Hf6Bi2P (P-62m)

This crystal was modelled from Ti6Bi2P (P-62m) by replacing Ti by Hf.

VASP relaxed the cell in r2SCAN, with PBE PAW potentials (P, Hf_pv, Bi_d), a 500 eV cutoff, Gaussian smearing of 0.1 eV. That geometry also served for the hybrid HSE06 (VASP). A copy was also relaxed with PBEsol (VASP) and the machine-learned potential MACE-MPA-0.

Computing times, on virtual CPUs of a shared Intel Xeon server
Method | k-points | One run
r2SCAN (VASP) | 5×5×9 | 4.1 min on 2 CPUs
PBEsol (VASP) | 5×5×9 | 2.6 min on 1 CPU
revTPSS (VASP) | 5×5×9 | 2.9 min on 2 CPUs
SCAN+rVV10 (VASP) | 5×5×9 | 2.4 min on 4 CPUs
HSE06 (VASP) | 6×6×10 | 61 min on 16 CPUs
MACE-MPA-0 | n/a | under 1 s on 1 CPU
One run is the wall time to compute the 9-atom cell from scratch, at fixed geometry with those k-points, plus any analysis of its bands, orbitals and charges, which differs between methods. HSE06 (VASP) takes its exact exchange from every second k-point along each axis.

The formation energy's elemental references include orthorhombic P. Optical values are for the mean permittivity over polarisations, from direct transitions, broadened by 0.1 eV or more, and lack excitons, local fields and phonons. They have a k-mesh of their own (8×8×12), which can leave them a few per cent off. Free electrons have Gaussian fillings of 0.2 eV here, and an assumed damping of 0.1 eV. In tests on known metals, the reflectance of orange or red light was typically 5 points off, but up to 30 in coloured ones such as copper and gold. In tests on known crystals, the index and extinction at 193 nm were typically 0.1 off, and at times 0.6. HSE06 tends to make a metal's bands too wide and its moments too large, so a GGA is often nearer to measurement. The density of states is a broadened average over interpolated bands, and can be 20% or more from the value at the Fermi level itself.

data_Hf6Bi2P
_symmetry_space_group_name_H-M 'P-62m'
_symmetry_Int_Tables_number 189
_cell_length_a 7.624
_cell_length_b 7.624
_cell_length_c 3.789
_cell_angle_alpha 90
_cell_angle_beta 90
_cell_angle_gamma 120
loop_
_atom_site_label
_atom_site_fract_x
_atom_site_fract_y
_atom_site_fract_z
P1 0 0 0.5
Hf1 0 0.7632 0
Hf2 0 0.3701 0.5
Bi1 0.3333 0.6667 0

At 0 K, MACE-MPA-0 finds no imaginary vibration in a supercell of 18 atoms.

Formation energy (eV/atom): r2SCAN gives −0.474, PBEsol gives −0.490, MACE-MPA-0 gives −0.477
Volume per atom (Å³): r2SCAN gives 21.19, PBEsol gives 20.76, MACE-MPA-0 gives 21.19
Reflectance at 589 nm (%): r2SCAN gives 58.1, PBEsol gives 60.0
Refractive index at 589 nm: r2SCAN gives 4.15, PBEsol gives 3.63
Extinction coefficient at 193 nm: r2SCAN gives 2.11, PBEsol gives 2.33
Bulk modulus (GPa): MACE-MPA-0 gives 134
Density of states at E_F (states/eV per atom): r2SCAN gives 0.61, HSE06 gives 0.46, PBEsol gives 0.72

It has no band gap in r2SCAN, and the states at the Fermi level are mainly Hf d. It has none in HSE06 either.